Relaxed structures: CrFeO3

One point defect at a time was put into CrFeO3: Cr vacancy; Fe vacancy. The perfect cell has 40 atoms. Its lattice was held, and the atoms relaxed.

CrFeO3 (R32), spin-polarized, relaxed in PBEsol (VASP):
{"group": "R32", "cell": {"a": 4.933, "c": 13.492}, "sites": [["Cr", "6c", 0, 0, 0.4021], ["Fe", "6c", 0, 0, 0.1026], ["O", "9d", 0, 0.3188, 0], ["O", "9e", 0, 0.6958, 0.5]]}

A neutral Cr vacancy in CrFeO3 (R32), 40-atom cell, spin-polarized, relaxed in PBEsol (VASP):
{"group": "R3", "cell": {"a": 9.866, "c": 13.492}, "sites": [["Cr", "3a", 0, 0, 0.5894], ["Cr", "9b", 0.0036, 0.5023, 0.402], ["Cr", "9b", 0.1633, 0.8295, 0.9326], ["Fe", "3a", 0, 0, 0.1035], ["Fe", "3a", 0, 0, 0.8931], ["Fe", "9b", 0.0202, 0.506, 0.1026], ["Fe", "9b", 0.164, 0.8299, 0.2355], ["O", "9b", 0.0014, 0.3264, 0.3353], ["O", "9b", 0.0045, 0.6552, 0.4971], ["O", "9b", 0.0128, 0.8173, 0.3268], ["O", "9b", 0.0128, 0.1829, 0.8318], ["O", "9b", 0.1586, 0.158, 0.9998], ["O", "9b", 0.1632, 0.0082, 0.5081], ["O", "9b", 0.1659, 0.6677, 0.3298], ["O", "9b", 0.166, 0.4852, 0.8359]]}

A neutral Fe vacancy in CrFeO3 (R32), 40-atom cell, spin-polarized, relaxed in PBEsol (VASP):
{"group": "R3", "cell": {"a": 9.866, "c": 13.492}, "sites": [["Cr", "3a", 0, 0, 0.4006], ["Cr", "3a", 0, 0, 0.5997], ["Cr", "9b", 0.0023, 0.5004, 0.5962], ["Cr", "9b", 0.1722, 0.8254, 0.735], ["Fe", "3a", 0, 0, 0.9156], ["Fe", "9b", 0.0038, 0.5006, 0.8964], ["Fe", "9b", 0.1677, 0.3386, 0.4369], ["O", "9b", 0.0014, 0.34, 0.0018], ["O", "9b", 0.0016, 0.1524, 0.5006], ["O", "9b", 0.0067, 0.8324, 0.3323], ["O", "9b", 0.0155, 0.1736, 0.8377], ["O", "9b", 0.0163, 0.6795, 0.8312], ["O", "9b", 0.1543, 0.4693, 0.8334], ["O", "9b", 0.1633, 0.1557, 0.9924], ["O", "9b", 0.1645, 0.6716, 0.3332]]}
